Relaxed structures: In2Ge2O7

In In2Ge2O7, one Ge atom in 8 was replaced by Li, Mn or Te. All runs used one cell of 44 atoms, in which the atoms and the lattice relaxed.

In2Ge2O7 (Fd-3m), relaxed in PBE0:
{"group": "Fd-3m", "origin": 2, "cell": {"a": 9.717}, "sites": [["Ge", "16d", 0, 0, 0.5], ["In", "16c", 0, 0, 0], ["O", "8a", 0.125, 0.125, 0.125], ["O", "48f", 0.0787, 0.375, 0.875]]}

Li substituting for Ge in In2Ge2O7 (Fd-3m), 1 in 8, spin-polarized, relaxed in r2SCAN:
{"group": "P2/m", "cell": {"a": 6.944, "b": 6.897, "c": 9.762, "beta": 90.27}, "sites": [["Ge", "1a", 0, 0, 0], ["Ge", "1f", 0, 0.5, 0.5], ["Ge", "1h", 0.5, 0.5, 0.5], ["Ge", "4o", 0.2536, 0.2487, 0.2502], ["In", "1b", 0, 0.5, 0], ["In", "1c", 0, 0, 0.5], ["In", "1e", 0.5, 0.5, 0], ["In", "1g", 0.5, 0, 0.5], ["In", "4o", 0.25, 0.2475, 0.7521], ["Li", "1d", 0.5, 0, 0], ["O", "2m", 0.2311, 0, 0.8993], ["O", "2m", 0.2512, 0, 0.6188], ["O", "2m", 0.259, 0, 0.3235], ["O", "2n", 0.2382, 0.5, 0.8751], ["O", "2n", 0.2405, 0.5, 0.1778], ["O", "2n", 0.2496, 0.5, 0.5784], ["O", "4o", 0.0461, 0.2928, 0.3738], ["O", "4o", 0.0651, 0.2046, 0.1183], ["O", "4o", 0.4515, 0.2956, 0.3789], ["O", "4o", 0.4671, 0.2315, 0.1313]]}

Li substituting for Ge in In2Ge2O7 (Fd-3m), 1 in 8, spin-polarized, relaxed in PBEsol:
{"group": "P2/m", "cell": {"a": 6.94, "b": 6.921, "c": 9.78, "beta": 90.05}, "sites": [["Ge", "1b", 0, 0.5, 0], ["Ge", "1c", 0, 0, 0.5], ["Ge", "1e", 0.5, 0.5, 0], ["Ge", "4o", 0.2549, 0.2489, 0.2504], ["In", "1a", 0, 0, 0], ["In", "1d", 0.5, 0, 0], ["In", "1f", 0, 0.5, 0.5], ["In", "1h", 0.5, 0.5, 0.5], ["In", "4o", 0.2501, 0.2474, 0.7477], ["Li", "1g", 0.5, 0, 0.5], ["O", "2m", 0.2329, 0, 0.5993], ["O", "2m", 0.2504, 0, 0.8804], ["O", "2m", 0.2582, 0, 0.175], ["O", "2n", 0.2394, 0.5, 0.6252], ["O", "2n", 0.2412, 0.5, 0.3249], ["O", "2n", 0.2493, 0.5, 0.9206], ["O", "4o", 0.046, 0.2924, 0.1262], ["O", "4o", 0.0623, 0.2056, 0.3808], ["O", "4o", 0.4535, 0.2945, 0.1212], ["O", "4o", 0.4677, 0.2292, 0.3696]]}

Li substituting for Ge in In2Ge2O7 (Fd-3m), 1 in 8, spin-polarized, relaxed in HSE06:
{"group": "P2/m", "cell": {"a": 6.98, "b": 6.916, "c": 9.627, "beta": 90.37}, "sites": [["Ge", "1a", 0, 0, 0], ["Ge", "1f", 0, 0.5, 0.5], ["Ge", "1h", 0.5, 0.5, 0.5], ["Ge", "4o", 0.2501, 0.2517, 0.2492], ["In", "1b", 0, 0.5, 0], ["In", "1c", 0, 0, 0.5], ["In", "1e", 0.5, 0.5, 0], ["In", "1g", 0.5, 0, 0.5], ["In", "4o", 0.242, 0.2458, 0.7538], ["Li", "1d", 0.5, 0, 0], ["O", "2m", 0.2309, 0, 0.9004], ["O", "2m", 0.2508, 0, 0.6184], ["O", "2m", 0.2621, 0, 0.3212], ["O", "2n", 0.2371, 0.5, 0.8737], ["O", "2n", 0.2375, 0.5, 0.178], ["O", "2n", 0.2498, 0.5, 0.5752], ["O", "4o", 0.0444, 0.2917, 0.3739], ["O", "4o", 0.0666, 0.2032, 0.1174], ["O", "4o", 0.4537, 0.2955, 0.3745], ["O", "4o", 0.473, 0.2327, 0.1278]]}

Mn substituting for Ge in In2Ge2O7 (Fd-3m), 1 in 8, spin-polarized, relaxed in r2SCAN:
{"group": "P2/m", "cell": {"a": 6.885, "b": 6.884, "c": 9.736, "beta": 90.02}, "sites": [["Ge", "1a", 0, 0, 0], ["Ge", "1f", 0, 0.5, 0.5], ["Ge", "1h", 0.5, 0.5, 0.5], ["Ge", "4o", 0.2498, 0.2498, 0.25], ["In", "1b", 0, 0.5, 0], ["In", "1c", 0, 0, 0.5], ["In", "1e", 0.5, 0.5, 0], ["In", "1g", 0.5, 0, 0.5], ["In", "4o", 0.2507, 0.2497, 0.7503], ["Mn", "1d", 0.5, 0, 0], ["O", "2m", 0.25, 0, 0.9205], ["O", "2m", 0.2501, 0, 0.6248], ["O", "2m", 0.2502, 0, 0.3284], ["O", "2n", 0.2496, 0.5, 0.875], ["O", "2n", 0.2498, 0.5, 0.1713], ["O", "2n", 0.2501, 0.5, 0.5785], ["O", "4o", 0.0463, 0.2963, 0.3749], ["O", "4o", 0.0466, 0.2036, 0.1248], ["O", "4o", 0.4536, 0.2962, 0.375], ["O", "4o", 0.4542, 0.2043, 0.1249]]}

Mn substituting for Ge in In2Ge2O7 (Fd-3m), 1 in 8, spin-polarized, relaxed in PBEsol:
{"group": "P2/m", "cell": {"a": 6.895, "b": 6.899, "c": 9.755, "beta": 90.05}, "sites": [["Ge", "1b", 0, 0.5, 0], ["Ge", "1c", 0, 0, 0.5], ["Ge", "1e", 0.5, 0.5, 0], ["Ge", "4o", 0.25, 0.2495, 0.2503], ["In", "1a", 0, 0, 0], ["In", "1d", 0.5, 0, 0], ["In", "1f", 0, 0.5, 0.5], ["In", "1h", 0.5, 0.5, 0.5], ["In", "4o", 0.2507, 0.2495, 0.7495], ["Mn", "1g", 0.5, 0, 0.5], ["O", "2m", 0.2499, 0, 0.8751], ["O", "2m", 0.25, 0, 0.1705], ["O", "2m", 0.2512, 0, 0.5791], ["O", "2n", 0.2498, 0.5, 0.6251], ["O", "2n", 0.2501, 0.5, 0.9206], ["O", "2n", 0.2506, 0.5, 0.3301], ["O", "4o", 0.0449, 0.2046, 0.375], ["O", "4o", 0.0456, 0.2955, 0.1251], ["O", "4o", 0.4546, 0.2035, 0.3757], ["O", "4o", 0.4549, 0.2952, 0.1253]]}

Mn substituting for Ge in In2Ge2O7 (Fd-3m), 1 in 8, spin-polarized, relaxed in PBE0:
{"group": "P2/m", "cell": {"a": 6.869, "b": 6.869, "c": 9.714, "beta": 90.0}, "sites": [["Ge", "1a", 0, 0, 0], ["Ge", "1f", 0, 0.5, 0.5], ["Ge", "1h", 0.5, 0.5, 0.5], ["Ge", "4o", 0.2499, 0.2497, 0.2499], ["In", "1b", 0, 0.5, 0], ["In", "1c", 0, 0, 0.5], ["In", "1e", 0.5, 0.5, 0], ["In", "1g", 0.5, 0, 0.5], ["In", "4o", 0.2507, 0.2497, 0.7503], ["Mn", "1d", 0.5, 0, 0], ["O", "2m", 0.25, 0, 0.6248], ["O", "2m", 0.2502, 0, 0.3286], ["O", "2m", 0.2504, 0, 0.9206], ["O", "2n", 0.2497, 0.5, 0.875], ["O", "2n", 0.2501, 0.5, 0.5786], ["O", "2n", 0.2502, 0.5, 0.171], ["O", "4o", 0.0463, 0.2962, 0.3749], ["O", "4o", 0.0464, 0.2037, 0.1248], ["O", "4o", 0.4538, 0.2961, 0.3748], ["O", "4o", 0.4544, 0.204, 0.1248]]}

Mn substituting for Ge in In2Ge2O7 (Fd-3m), 1 in 8, spin-polarized, relaxed in HSE06:
{"group": "P2/m", "cell": {"a": 6.87, "b": 6.87, "c": 9.715, "beta": 90.0}, "sites": [["Ge", "1b", 0, 0.5, 0], ["Ge", "1e", 0.5, 0.5, 0], ["Ge", "1g", 0.5, 0, 0.5], ["Ge", "4o", 0.2501, 0.2498, 0.2501], ["In", "1a", 0, 0, 0], ["In", "1d", 0.5, 0, 0], ["In", "1f", 0, 0.5, 0.5], ["In", "1h", 0.5, 0.5, 0.5], ["In", "4o", 0.2493, 0.2497, 0.7497], ["Mn", "1c", 0, 0, 0.5], ["O", "2m", 0.2497, 0, 0.5794], ["O", "2m", 0.2498, 0, 0.1715], ["O", "2m", 0.25, 0, 0.8752], ["O", "2n", 0.2499, 0.5, 0.3289], ["O", "2n", 0.2499, 0.5, 0.9214], ["O", "2n", 0.2503, 0.5, 0.625], ["O", "4o", 0.0456, 0.2041, 0.3752], ["O", "4o", 0.0462, 0.2962, 0.1251], ["O", "4o", 0.4536, 0.2036, 0.3752], ["O", "4o", 0.4537, 0.2962, 0.1251]]}

Te substituting for Ge in In2Ge2O7 (Fd-3m), 1 in 8, relaxed in r2SCAN:
44
Lattice="-0.0339 -4.9701 -4.9701 0 -4.8735 4.8735 -9.8594 -0.0346 -0.0346" pbc="T T T"
Ge -1.289 -6.179 -3.696
O -2.744 -5.572 -2.707
O -7.414 -7.331 -2.465
O -0.26 -5.114 -2.442
O -7.559 -4.41 -2.408
O -5.094 -5.065 -2.149
Ge -3.833 -6.273 -1.406
Ge -1.289 -8.562 -1.312
Ge -6.172 -3.753 -1.307
In -1.281 -3.696 -1.188
In -8.589 -5.997 -1.131
O -2.744 -7.573 -0.706
O -7.33 -2.491 -0.502
O -0.26 -7.309 -0.247
O -5.094 -7.015 -0.198
O -2.913 -5.02 -0.154
O -4.855 -3.046 -0.168
O -7.454 -9.862 -0.122
O -6.897 -4.941 -0.075
O -1.796 -9.684 0.056
O -9.832 -4.719 0.148
O -9.618 -1.738 0.197
O -2.424 -2.464 0.256
O -7.559 -7.274 0.457
In -3.641 -8.735 1.005
Te -8.791 -8.634 1.106
Ge -6.172 -6.174 1.113
Ge -3.652 -3.782 1.085
In -6.058 -1.351 1.109
In -1.281 -6.055 1.17
In -8.706 -3.513 1.354
O -4.855 -5.035 1.82
O -0.717 -2.64 2.226
O -2.485 -7.477 2.263
O -5.43 -7.448 2.292
O -4.524 -2.578 2.288
O -7.33 -5.368 2.376
O -2.424 -4.611 2.403
O -9.535 -7.247 2.493
O -9.618 -4.669 3.128
In -3.778 -6.302 3.438
In -6.058 -3.758 3.515
Ge -8.513 -6.046 3.694
O -4.764 -5.003 4.737

Te substituting for Ge in In2Ge2O7 (Fd-3m), 1 in 8, relaxed in PBEsol:
44
Lattice="-0.0314 -4.9769 -4.9769 0 -4.8855 4.8855 -9.8773 -0.032 -0.032" pbc="T T T"
Ge -1.289 -6.19 -3.703
O -2.735 -5.561 -2.698
O -7.423 -7.346 -2.468
O -0.242 -5.111 -2.459
O -7.565 -4.433 -2.414
O -5.095 -5.069 -2.156
Ge -3.834 -6.279 -1.401
Ge -1.289 -8.581 -1.312
Ge -6.184 -3.759 -1.308
In -1.283 -3.702 -1.191
In -8.597 -6.011 -1.132
O -2.735 -7.576 -0.683
O -7.349 -2.498 -0.493
O -0.242 -7.337 -0.232
O -5.095 -7.034 -0.191
O -4.867 -3.037 -0.161
O -2.909 -5.024 -0.146
O -6.919 -4.944 -0.066
O -1.807 -9.698 0.066
O -9.853 -4.735 0.144
O -9.638 -1.752 0.198
O -2.429 -2.463 0.257
O -7.565 -7.292 0.445
In -3.653 -8.744 1.02
Te -8.82 -8.661 1.103
Ge -6.184 -6.187 1.12
Ge -3.657 -3.784 1.094
In -6.074 -1.351 1.115
In -1.283 -6.069 1.177
In -8.715 -3.527 1.351
O -4.867 -5.039 1.841
O -0.702 -2.644 2.235
O -5.426 -7.462 2.301
O -2.489 -7.486 2.278
O -4.534 -2.578 2.301
O -7.349 -5.372 2.38
O -2.429 -4.622 2.416
O -9.567 -7.263 2.501
O -9.638 -4.68 3.127
In -3.787 -6.31 3.454
In -6.074 -3.764 3.528
Ge -8.533 -6.064 3.7
O -4.78 -5.008 4.755
O -7.441 -4.906 4.858

Te substituting for Ge in In2Ge2O7 (Fd-3m), 1 in 8, relaxed in PBE0:
44
Lattice="-0.032 -4.961 -4.961 0 -4.8621 4.8621 -9.8397 -0.0327 -0.0327" pbc="T T T"
Ge -1.28 -6.163 -3.687
O -2.747 -5.571 -2.714
O -7.401 -7.312 -2.457
O -0.268 -5.1 -2.428
O -7.556 -4.387 -2.394
O -5.091 -5.061 -2.15
Ge -3.831 -6.266 -1.41
Ge -1.28 -8.542 -1.308
Ge -6.158 -3.746 -1.304
In -1.281 -3.691 -1.184
In -8.577 -5.978 -1.123
O -2.747 -7.569 -0.716
O -7.305 -2.477 -0.495
O -0.268 -7.283 -0.245
O -5.091 -7.005 -0.206
O -2.907 -5.018 -0.163
O -4.836 -3.047 -0.178
O -7.428 -9.83 -0.113
O -6.881 -4.935 -0.08
O -1.783 -9.663 0.054
O -9.811 -4.699 0.156
O -9.588 -1.722 0.208
O -2.411 -2.469 0.252
O -7.556 -7.249 0.468
In -3.616 -8.729 0.988
Te -8.773 -8.601 1.117
Ge -6.158 -6.159 1.109
Ge -3.639 -3.779 1.076
In -6.046 -1.344 1.109
In -1.281 -6.039 1.164
In -8.699 -3.493 1.363
O -4.836 -5.033 1.808
O -0.715 -2.63 2.225
O -2.482 -7.464 2.253
O -5.423 -7.434 2.283
O -4.523 -2.581 2.275
O -7.305 -5.35 2.378
O -2.411 -4.603 2.386
O -9.509 -7.228 2.49
O -9.588 -4.647 3.133
In -3.784 -6.301 3.416
In -6.046 -3.746 3.511
Ge -8.483 -6.019 3.698
O -4.747 -4.998 4.719

Te substituting for Ge in In2Ge2O7 (Fd-3m), 1 in 8, relaxed in HSE06:
44
Lattice="-0.0321 -4.9623 -4.9623 0 -4.8627 4.8627 -9.8413 -0.0327 -0.0327" pbc="T T T"
Ge -1.28 -6.165 -3.689
O -2.748 -5.573 -2.715
O -7.402 -7.314 -2.458
O -0.267 -5.1 -2.429
O -7.557 -4.388 -2.394
O -5.092 -5.063 -2.151
Ge -3.832 -6.267 -1.412
Ge -1.28 -8.544 -1.309
Ge -6.16 -3.747 -1.304
In -1.282 -3.692 -1.185
In -8.579 -5.979 -1.123
O -2.748 -7.571 -0.717
O -7.306 -2.477 -0.495
O -0.267 -7.285 -0.244
O -5.092 -7.007 -0.207
O -2.907 -5.019 -0.164
O -4.836 -3.049 -0.179
O -7.43 -9.832 -0.114
O -6.882 -4.936 -0.081
O -1.783 -9.665 0.053
O -9.813 -4.7 0.155
O -9.59 -1.723 0.208
O -2.411 -2.47 0.253
O -7.557 -7.25 0.468
In -3.615 -8.732 0.986
Te -8.775 -8.601 1.117
Ge -6.16 -6.16 1.109
Ge -3.639 -3.78 1.076
In -6.048 -1.344 1.109
In -1.282 -6.04 1.164
In -8.702 -3.492 1.363
O -4.836 -5.034 1.807
O -0.714 -2.629 2.227
O -2.483 -7.466 2.253
O -5.425 -7.435 2.284
O -4.524 -2.581 2.274
O -7.306 -5.35 2.378
O -2.411 -4.603 2.385
O -9.51 -7.228 2.49
O -9.59 -4.648 3.133
In -3.787 -6.303 3.415
In -6.048 -3.747 3.511
Ge -8.484 -6.019 3.699
O -4.748 -4.999 4.719
